Relaxed structures: CaSiP2O8

A uniaxial stress strained CaSiP2O8 along [001]. Positive strain is tensile. The atoms and the rest of the lattice relaxed, so that the only stress is the imposed one.

CaSiP2O8 (C2/c), relaxed in r2SCAN (VASP):
{"group": "C2/c", "cell": {"a": 15.516, "b": 4.962, "c": 7.695, "beta": 116.79}, "sites": [["Ca", "4e", 0, 0.3226, 0.75], ["O", "8f", 0.0443, 0.2763, 0.0984], ["O", "8f", 0.1491, 0.0339, 0.8621], ["O", "8f", 0.1669, 0.4713, 0.4055], ["O", "8f", 0.2242, 0.2308, 0.1934], ["P", "8f", 0.1451, 0.2371, 0.2572], ["Si", "4c", 0.25, 0.25, 0]]}

CaSiP2O8 (C2/c), -1.2% uniaxial strain along [001], relaxed in r2SCAN (VASP):
{"group": "C2/c", "cell": {"a": 15.47, "b": 4.979, "c": 7.603, "beta": 116.33}, "sites": [["Ca", "4e", 0, 0.3198, 0.75], ["O", "8f", 0.0447, 0.2752, 0.0989], ["O", "8f", 0.1492, 0.0317, 0.8655], ["O", "8f", 0.1659, 0.474, 0.4063], ["O", "8f", 0.2256, 0.232, 0.1972], ["P", "8f", 0.1451, 0.238, 0.2593], ["Si", "4c", 0.25, 0.25, 0]]}

CaSiP2O8 (C2/c), -1.2% uniaxial strain along [001], relaxed in PBEsol (GPAW):
{"group": "C2/c", "cell": {"a": 15.499, "b": 5.013, "c": 7.627, "beta": 116.63}, "sites": [["Ca", "4e", 0, 0.3273, 0.75], ["O", "8f", 0.0434, 0.2773, 0.0953], ["O", "8f", 0.1474, 0.0344, 0.8649], ["O", "8f", 0.1651, 0.4739, 0.4084], ["O", "8f", 0.2278, 0.2303, 0.2013], ["P", "8f", 0.1448, 0.2373, 0.2589], ["Si", "4c", 0.25, 0.25, 0]]}

CaSiP2O8 (C2/c), -2.4% uniaxial strain along [001], relaxed in r2SCAN (VASP):
{"group": "C2/c", "cell": {"a": 15.422, "b": 4.996, "c": 7.511, "beta": 115.85}, "sites": [["Ca", "4e", 0, 0.3164, 0.75], ["O", "8f", 0.0451, 0.2739, 0.0996], ["O", "8f", 0.1495, 0.0292, 0.8694], ["O", "8f", 0.1648, 0.4772, 0.4069], ["O", "8f", 0.2269, 0.2334, 0.201], ["P", "8f", 0.1451, 0.2391, 0.2615], ["Si", "4c", 0.25, 0.25, 0]]}

CaSiP2O8 (C2/c), -2.4% uniaxial strain along [001], relaxed in PBEsol (GPAW):
{"group": "C2/c", "cell": {"a": 15.455, "b": 5.03, "c": 7.534, "beta": 116.16}, "sites": [["Ca", "4e", 0, 0.3242, 0.75], ["O", "8f", 0.0437, 0.2761, 0.096], ["O", "8f", 0.1477, 0.032, 0.8686], ["O", "8f", 0.1641, 0.4771, 0.4089], ["O", "8f", 0.229, 0.2318, 0.205], ["P", "8f", 0.1447, 0.2384, 0.261], ["Si", "4c", 0.25, 0.25, 0]]}

CaSiP2O8 (C2/c), -3.6% uniaxial strain along [001], relaxed in r2SCAN (VASP):
{"group": "C2/c", "cell": {"a": 15.374, "b": 5.013, "c": 7.419, "beta": 115.36}, "sites": [["Ca", "4e", 0, 0.3125, 0.75], ["O", "8f", 0.0454, 0.2725, 0.1006], ["O", "8f", 0.1499, 0.0266, 0.8735], ["O", "8f", 0.1637, 0.4806, 0.4074], ["O", "8f", 0.2281, 0.2351, 0.2048], ["P", "8f", 0.1451, 0.2403, 0.2637], ["Si", "4c", 0.25, 0.25, 0]]}

CaSiP2O8 (C2/c), -3.6% uniaxial strain along [001], relaxed in PBEsol (GPAW):
{"group": "C2/c", "cell": {"a": 15.408, "b": 5.047, "c": 7.442, "beta": 115.68}, "sites": [["Ca", "4e", 0, 0.3205, 0.75], ["O", "8f", 0.044, 0.2746, 0.097], ["O", "8f", 0.1481, 0.0295, 0.8726], ["O", "8f", 0.1629, 0.4805, 0.4093], ["O", "8f", 0.2302, 0.2336, 0.2088], ["P", "8f", 0.1447, 0.2395, 0.2631], ["Si", "4c", 0.25, 0.25, 0]]}

CaSiP2O8 (C2/c), -3.6% uniaxial strain along [001], other dimensions held, relaxed in r2SCAN (VASP):
{"group": "C2/c", "cell": {"a": 15.402, "b": 4.962, "c": 7.418, "beta": 115.94}, "sites": [["Ca", "4e", 0, 0.3151, 0.75], ["O", "8f", 0.0446, 0.2725, 0.0982], ["O", "8f", 0.1491, 0.0307, 0.8703], ["O", "8f", 0.1644, 0.4776, 0.4085], ["O", "8f", 0.2278, 0.2331, 0.2042], ["P", "8f", 0.1449, 0.2387, 0.2617], ["Si", "4c", 0.25, 0.25, 0]]}

CaSiP2O8 (C2/c), -3.6% uniaxial strain along [001], other dimensions held, relaxed in PBEsol (GPAW):
{"group": "C2/c", "cell": {"a": 15.427, "b": 4.997, "c": 7.442, "beta": 116.22}, "sites": [["Ca", "4e", 0, 0.3224, 0.75], ["O", "8f", 0.0431, 0.2743, 0.0946], ["O", "8f", 0.1473, 0.0334, 0.8697], ["O", "8f", 0.1636, 0.4776, 0.4104], ["O", "8f", 0.23, 0.2317, 0.2082], ["P", "8f", 0.1445, 0.238, 0.2612], ["Si", "4c", 0.25, 0.25, 0]]}
